Relaxed structures: In3Al2P4As

In In3Al2P4As, one In atom in 9 (site 2 of 3) was replaced by Zn, Hg or Pb. All runs used one cell of 30 atoms, in which the atoms and the lattice relaxed.

In3Al2P4As (Cm), relaxed in PBEsol (GPAW):
{"group": "Cm", "cell": {"a": 13.441, "b": 4.062, "c": 9.953, "beta": 119.4}, "sites": [["Al", "2a", 0.0964, 0.5, 0.3984], ["Al", "2a", 0.3035, 0.5, 0.202], ["As", "2a", 0.4045, 0, 0.8498], ["In", "2a", 0.0115, 0, 0.0205], ["In", "2a", 0.1959, 0, 0.7998], ["In", "2a", 0.3922, 0, 0.5803], ["P", "2a", 0.0006, 0, 0.2693], ["P", "2a", 0.0975, 0.5, 0.637], ["P", "2a", 0.2152, 0, 0.0671], ["P", "2a", 0.2829, 0.5, 0.4259]]}

Zn substituting for In (site 2 of 3) in In3Al2P4As (Cm), 1 in 9, relaxed in PBEsol (GPAW):
30
Lattice="6.7015 -6.007 0.0225 6.7015 6.007 0.0225 -4.8446 0 8.6522" pbc="T T T"
As 7.278 -4.001 1.341
As 7.278 4.001 1.341
As 7.169 0 1.498
In 3.137 -1.965 1.764
In 9.742 0 1.766
In 3.137 1.965 1.764
P 3.64 -4.006 3.162
P 3.79 0 3.187
P 3.64 4.006 3.162
In 6.111 -3.964 3.674
Zn 6.081 0 3.712
In 6.111 3.964 3.674
P 6.801 -1.889 4.925
P 6.801 1.889 4.925
P 0.144 0 4.957
Al 2.448 -4.01 5.213
Al 2.52 0 5.18
Al 2.448 4.01 5.213
P 3.151 -2.004 6.343
P 3.151 2.004 6.343
P 9.861 0 6.365
Al 5.481 -1.998 6.889
Al -1.221 0 6.905
Al 5.481 1.998 6.889
P -0.689 -2.011 8.082
P 5.973 0 8.114
P -0.689 2.011 8.082
In 1.813 -1.949 8.502
In 8.475 0 8.496
In 1.813 1.949 8.502

Hg substituting for In (site 2 of 3) in In3Al2P4As (Cm), 1 in 9, relaxed in PBEsol (GPAW):
30
Lattice="6.7294 -6.0448 0.0269 6.7294 6.0448 0.0269 -4.8593 0 8.6907" pbc="T T T"
As 7.282 -4.006 1.334
As 7.282 4.006 1.334
As 7.254 0 1.392
In 3.112 -2.006 1.762
In 9.817 0 1.773
In 3.112 2.006 1.762
P 3.659 -4.032 3.174
P 3.656 0 3.164
P 3.659 4.032 3.174
In 6.139 -4.012 3.682
In 6.139 4.012 3.682
Hg 6.093 0 3.757
P 6.883 -2.02 5.036
P 0.132 0 4.995
P 6.883 2.02 5.036
Al 2.506 -4.023 5.249
Al 2.512 0 5.223
Al 2.506 4.023 5.249
P 3.195 -2.007 6.367
P 9.903 0 6.405
P 3.195 2.007 6.367
Al -1.239 0 6.944
Al 5.515 -2.016 6.963
Al 5.515 2.016 6.963
P -0.699 -2.011 8.132
P -0.699 2.011 8.132
P 6.036 0 8.155
In 1.815 -1.975 8.507
In 1.815 1.975 8.507
In 8.54 0 8.559

Pb substituting for In (site 2 of 3) in In3Al2P4As (Cm), 1 in 9, spin-polarized, relaxed in PBEsol (GPAW):
30
Lattice="6.7462 -6.1138 -0.0014 6.7462 6.1138 -0.0014 -4.9081 0 8.7298" pbc="T T T"
As 7.353 0 1.173
As 7.28 -4.058 1.308
As 7.28 4.058 1.308
In 3.096 -2.055 1.749
In 9.897 0 1.726
In 3.096 2.055 1.749
P 3.647 -4.084 3.167
P 3.516 0 3.157
P 3.647 4.084 3.167
Pb 6.154 0 3.645
In 6.138 -4.095 3.661
In 6.138 4.095 3.661
P 0.093 0 5.032
P 6.895 -2.141 5.087
P 6.895 2.141 5.087
Al 2.521 -4.069 5.257
Al 2.469 0 5.268
Al 2.521 4.069 5.257
P 3.18 -2.036 6.361
P 9.892 0 6.383
P 3.18 2.036 6.361
Al 5.488 -2.046 6.995
Al -1.283 0 6.976
Al 5.488 2.046 6.995
P 6.04 0 8.137
P -0.752 -2.028 8.163
P -0.752 2.028 8.163
In 1.773 -2.062 8.495
In 1.773 2.062 8.495
In 8.55 0 8.561
